Relaxed structures: Ti2RuCu

In Ti2RuCu, every Ti atom was replaced by Nb, Mo or Ta. Each began in the structure of Ti2RuCu, and the atoms and the lattice relaxed within its symmetry.

Mo2RuCu (P4mm), held on the lattice of Ti2RuCu, relaxed in PBEsol (VASP):
{"group": "P4mm", "cell": {"a": 3.137, "c": 5.717}, "sites": [["Cu", "1a", 0, 0, 0.8769], ["Mo", "1a", 0, 0, 0.3707], ["Mo", "1b", 0.5, 0.5, 0.639], ["Ru", "1b", 0.5, 0.5, 0.1134]]}
